Relaxed structures: La4Ni3O10

A uniaxial stress strained La4Ni3O10 along [001]. Positive strain is tensile. Indices refer to the conventional cell of the ordered crystal (I4/mmm). The atoms and the rest of the lattice relaxed, so that the only stress is the imposed one.

La4Ni3O10 (I4/mmm), spin-polarized, unstable to distortion according to a learned potential, relaxed in PBEsol (VASP):
{"group": "I4/mmm", "cell": {"a": 3.8, "c": 27.436}, "sites": [["La", "4e", 0, 0, 0.3022], ["La", "4e", 0, 0, 0.4331], ["Ni", "2a", 0, 0, 0], ["Ni", "4e", 0, 0, 0.1401], ["O", "4c", 0, 0.5, 0], ["O", "4e", 0, 0, 0.0707], ["O", "4e", 0, 0, 0.2155], ["O", "8g", 0, 0.5, 0.1391]]}

La4Ni3O10 (I4/mmm), +0.5% uniaxial strain along [001], spin-polarized, relaxed in PBEsol (VASP):
{"group": "I4/mmm", "cell": {"a": 3.794, "c": 27.574}, "sites": [["La", "4e", 0, 0, 0.3022], ["La", "4e", 0, 0, 0.4331], ["Ni", "2a", 0, 0, 0], ["Ni", "4e", 0, 0, 0.1399], ["O", "4c", 0, 0.5, 0], ["O", "4e", 0, 0, 0.0706], ["O", "4e", 0, 0, 0.2155], ["O", "8g", 0, 0.5, 0.1391]]}

La4Ni3O10 (I4/mmm), +1% uniaxial strain along [001], spin-polarized, relaxed in PBEsol (VASP):
{"group": "I4/mmm", "cell": {"a": 3.788, "c": 27.711}, "sites": [["La", "4e", 0, 0, 0.3022], ["La", "4e", 0, 0, 0.4331], ["Ni", "2a", 0, 0, 0], ["Ni", "4e", 0, 0, 0.1396], ["O", "4c", 0, 0.5, 0], ["O", "4e", 0, 0, 0.0706], ["O", "4e", 0, 0, 0.2156], ["O", "8g", 0, 0.5, 0.139]]}

La4Ni3O10 (I4/mmm), +1.5% uniaxial strain along [001], spin-polarized, relaxed in PBEsol (VASP):
{"group": "I4/mmm", "cell": {"a": 3.782, "c": 27.848}, "sites": [["La", "4e", 0, 0, 0.3021], ["La", "4e", 0, 0, 0.4331], ["Ni", "2a", 0, 0, 0], ["Ni", "4e", 0, 0, 0.1394], ["O", "4c", 0, 0.5, 0], ["O", "4e", 0, 0, 0.0705], ["O", "4e", 0, 0, 0.2157], ["O", "8g", 0, 0.5, 0.139]]}

La4Ni3O10 (I4/mmm), +1.5% uniaxial strain along [001], other dimensions held, spin-polarized, relaxed in PBEsol (VASP):
{"group": "I4/mmm", "cell": {"a": 3.8, "c": 27.848}, "sites": [["La", "4e", 0, 0, 0.3022], ["La", "4e", 0, 0, 0.4332], ["Ni", "2a", 0, 0, 0], ["Ni", "4e", 0, 0, 0.1395], ["O", "4c", 0, 0.5, 0], ["O", "4e", 0, 0, 0.0706], ["O", "4e", 0, 0, 0.2157], ["O", "8g", 0, 0.5, 0.1392]]}
